Crystal record: Co4S3OCl4 (P3m1)

Co4S3OCl4 was modelled from IrSCl (Cm) by replacing 25% of the S by O in an ordered pattern, then replacing Ir by Co.

We optimised the atoms and lattice with plane-wave rVV10 in our DFT code, keeping the symmetry. We then ran G0W0@r2SCAN (VASP) on the result.

Computing times, on virtual CPUs of a shared AMD EPYC server
Method | k-points | One run
rVV10 (our DFT code) | 6×5×5 | 48 s on 1 CPU
r2SCAN+rVV10 (our DFT code) | 6×5×5 | 46 s on 1 CPU
HSE06 (our DFT code) | 6×5×5 | 84 s on 6 CPUs
HSE06 (VASP) | 3×3×3 | not given
G0W0@r2SCAN (VASP) | 3×3×3 | not given
One run is the wall time to compute the 12-atom cell from scratch, at fixed geometry with those k-points, plus any analysis of its bands, orbitals and charges, which differs between methods.

The G0W0@r2SCAN gap is rough, as its basis and k-mesh aren't fully converged. The properties listed below are for a state with no moment on Co. The formation energy's elemental references include the S8 molecule. The geometry comes from the rVV10 functional, which tends to make lattice constants too large, by up to about 3%.

data_Co4S3OCl4
_symmetry_space_group_name_H-M 'P3m1'
_symmetry_Int_Tables_number 156
_cell_length_a 6.437
_cell_length_b 6.437
_cell_length_c 5.641
_cell_angle_alpha 90
_cell_angle_beta 90
_cell_angle_gamma 120
loop_
_atom_site_label
_atom_site_fract_x
_atom_site_fract_y
_atom_site_fract_z
O1 0.6667 0.3333 0.1481
S1 0.1684 0.3368 0.209
Cl1 0.5002 0.0004 0.7289
Cl2 0 0 0.7746
Co1 0.3499 0.175 0.001
Co2 0.3333 0.6667 0.9991

At 0 K, rVV10 finds no imaginary vibration at the zone centre.

Property | Method and value
Band gap (eV) | rVV10 gives 0.55, G0W0@r2SCAN gives 1.77
Formation energy (eV/atom) | rVV10 gives −0.699
Volume per atom (Å³) | rVV10 gives 16.87
Bulk modulus (GPa) | rVV10 gives 44

In rVV10 the gap is indirect; the valence edge is mainly Co d; the conduction edge is mainly Co d. The hybrid HSE06 in our DFT code disagrees on the band gap, giving 2.40 eV. The hybrid HSE06 in the program VASP disagrees on the band gap, giving 2.38 eV.